Relaxed structures: BaCaTi2O6

A uniaxial stress strained BaCaTi2O6 along [010]. Positive strain is tensile. Indices refer to the conventional cell of the ordered crystal (Pmm2). The atoms and the rest of the lattice relaxed, so that the only stress is the imposed one.

BaCaTi2O6 (Pmm2), relaxed in r2SCAN (VASP):
{"group": "Pmm2", "cell": {"a": 3.907, "b": 7.803, "c": 4.044}, "sites": [["Ba", "1d", 0.5, 0.5, 0.5803], ["Ca", "1c", 0.5, 0, 0.6472], ["O", "1a", 0, 0, 0.0294], ["O", "1b", 0, 0.5, 0.0647], ["O", "2g", 0, 0.2351, 0.5501], ["O", "2h", 0.5, 0.2395, 0.051], ["Ti", "2g", 0, 0.2424, 0.0981]]}

BaCaTi2O6 (Pmm2), +1.5% uniaxial strain along [010], relaxed in r2SCAN (VASP):
{"group": "Pmm2", "cell": {"a": 3.9, "b": 7.919, "c": 4.004}, "sites": [["Ba", "1d", 0.5, 0.5, 0.5787], ["Ca", "1c", 0.5, 0, 0.6426], ["O", "1a", 0, 0, 0.0358], ["O", "1b", 0, 0.5, 0.0668], ["O", "2g", 0, 0.2355, 0.5529], ["O", "2h", 0.5, 0.239, 0.0508], ["Ti", "2g", 0, 0.2419, 0.0944]]}

BaCaTi2O6 (Pmm2), +1.5% uniaxial strain along [010], relaxed in PBE (VASP):
{"group": "Pmm2", "cell": {"a": 3.89, "b": 7.895, "c": 4.196}, "sites": [["Ba", "1d", 0.5, 0.5, 0.5898], ["Ca", "1c", 0.5, 0, 0.678], ["O", "1a", 0, 0, 0.0212], ["O", "1b", 0, 0.5, 0.0662], ["O", "2g", 0, 0.2342, 0.5366], ["O", "2h", 0.5, 0.2423, 0.0379], ["Ti", "2g", 0, 0.2428, 0.1079]]}

BaCaTi2O6 (Pmm2), +3% uniaxial strain along [010], relaxed in r2SCAN (VASP):
{"group": "Pmm2", "cell": {"a": 3.892, "b": 8.037, "c": 3.973}, "sites": [["Ba", "1d", 0.5, 0.5, 0.5778], ["Ca", "1c", 0.5, 0, 0.6389], ["O", "1a", 0, 0, 0.0406], ["O", "1b", 0, 0.5, 0.0679], ["O", "2g", 0, 0.2357, 0.555], ["O", "2h", 0.5, 0.2384, 0.0507], ["Ti", "2g", 0, 0.2412, 0.0917]]}

BaCaTi2O6 (Pmm2), +3% uniaxial strain along [010], relaxed in PBE (VASP):
{"group": "Pmm2", "cell": {"a": 3.89, "b": 8.011, "c": 4.134}, "sites": [["Ba", "1d", 0.5, 0.5, 0.5867], ["Ca", "1c", 0.5, 0, 0.6738], ["O", "1a", 0, 0, 0.0266], ["O", "1b", 0, 0.5, 0.0676], ["O", "2g", 0, 0.2349, 0.5404], ["O", "2h", 0.5, 0.2415, 0.0381], ["Ti", "2g", 0, 0.2424, 0.1042]]}

BaCaTi2O6 (Pmm2), +4.5% uniaxial strain along [010], relaxed in r2SCAN (VASP):
{"group": "Pmm2", "cell": {"a": 3.879, "b": 8.154, "c": 3.957}, "sites": [["Ba", "1d", 0.5, 0.5, 0.5777], ["Ca", "1c", 0.5, 0, 0.6391], ["O", "1a", 0, 0, 0.043], ["O", "1b", 0, 0.5, 0.0694], ["O", "2g", 0, 0.2356, 0.5554], ["O", "2h", 0.5, 0.2382, 0.049], ["Ti", "2g", 0, 0.2405, 0.0911]]}

BaCaTi2O6 (Pmm2), +4.5% uniaxial strain along [010], relaxed in PBE (VASP):
{"group": "Pmm2", "cell": {"a": 3.885, "b": 8.128, "c": 4.093}, "sites": [["Ba", "1d", 0.5, 0.5, 0.5851], ["Ca", "1c", 0.5, 0, 0.6712], ["O", "1a", 0, 0, 0.0307], ["O", "1b", 0, 0.5, 0.0688], ["O", "2g", 0, 0.2353, 0.5428], ["O", "2h", 0.5, 0.2409, 0.0376], ["Ti", "2g", 0, 0.2418, 0.1017]]}

BaCaTi2O6 (Pmm2), +4.5% uniaxial strain along [010], other dimensions held, relaxed in r2SCAN (VASP):
{"group": "Pmm2", "cell": {"a": 3.906, "b": 8.154, "c": 4.045}, "sites": [["Ba", "1d", 0.5, 0.5, 0.5815], ["Ca", "1c", 0.5, 0, 0.6606], ["O", "1a", 0, 0, 0.0341], ["O", "1b", 0, 0.5, 0.0687], ["O", "2g", 0, 0.2355, 0.5466], ["O", "2h", 0.5, 0.2394, 0.0432], ["Ti", "2g", 0, 0.241, 0.0977]]}

BaCaTi2O6 (Pmm2), +4.5% uniaxial strain along [010], other dimensions held, relaxed in PBE (VASP):
{"group": "Pmm2", "cell": {"a": 3.881, "b": 8.128, "c": 4.296}, "sites": [["Ba", "1d", 0.5, 0.5, 0.5983], ["Ca", "1c", 0.5, 0, 0.6981], ["O", "1a", 0, 0, 0.0224], ["O", "1b", 0, 0.5, 0.0698], ["O", "2g", 0, 0.2344, 0.5259], ["O", "2h", 0.5, 0.2429, 0.0281], ["Ti", "2g", 0, 0.2426, 0.1116]]}
